Crystal record: ZnPtAl5 (P4/mmm)

This crystal was derived from MgPtAl5 (P4/mmm) by replacing Mg by Zn.

How was it computed?
r2SCAN: meta-GGA DFT (our DFT code), gave the structure
PBEsol: plane-wave DFT (our DFT code), relaxed for itself
MACE-MPA-0: machine-learned potential, relaxed for itself

Computing times, on virtual CPUs of a shared AMD EPYC server
Method | k-points | One run
r2SCAN (our DFT code) | 9×9×5 | 30 s on 1 CPU
r2SCAN (GPAW) | 9×9×5 | not given
PBEsol (our DFT code) | 9×9×5 | 16 s on 1 CPU
r2SCAN-L (VASP) | 9×9×5 | not given
HSE06 (our DFT code) | 7×7×4 | 38 s on 2 CPUs
HISS (our DFT code) | 7×7×4 | 40 s on 2 CPUs
MACE-MPA-0 | n/a | under 1 s on 1 CPU
One run is the wall time to compute the 7-atom cell from scratch, at fixed geometry with those k-points, plus any analysis of its bands, orbitals and charges, which differs between methods.

The resistivity is only the part that phonons cause in a perfect, ordered crystal, by the Boltzmann equation with harmonic phonons and no thermal expansion. In tests, half of 74 compounds measured 1.1 to 2 times r2SCAN's value, or 1.2 to 2.1 times PBEsol's, in part from their defects. A quarter measured more, carbides often several times as much, and a few about a third less than was computed. Spin-orbit coupling is left out, and can matter with Pt: in tests with Ta, W, Re, Ir and Pt, leaving it out put the resistivity 4 to 36% low. The mean over directions is the inverse of the mean conductivity, and is near a polycrystal's value.

What does the calculation predict?
Method | Formation energy (eV/atom) | Volume per atom (Å³) | Resistivity from phonons at 300 K (mean over directions), in μΩ cm | Bulk modulus (GPa)
r2SCAN | −0.322 | 16.55 | n/a | n/a
PBEsol | −0.294 | 16.58 | 13.5 | 98
MACE-MPA-0 | −0.310 | 16.95 | n/a | 93

It has no band gap in r2SCAN. It has none in HSE06 or HISS either.

What is known of its stability?
At 0 K, PBEsol finds no imaginary vibration in a supercell of 126 atoms.

Where are the atoms?
The crystal is tetragonal (P4/mmm). Its primitive cell in POSCAR format:
ZnPtAl5
1.0
4.1149 0 0
0 4.1149 0
0 0 6.8431
Zn Al Pt
1 5 1
Direct
0 0 0
0.5 0.5 0
0 0.5 0.2819
0 0.5 0.7181
0.5 0 0.2819
0.5 0 0.7181
0 0 0.5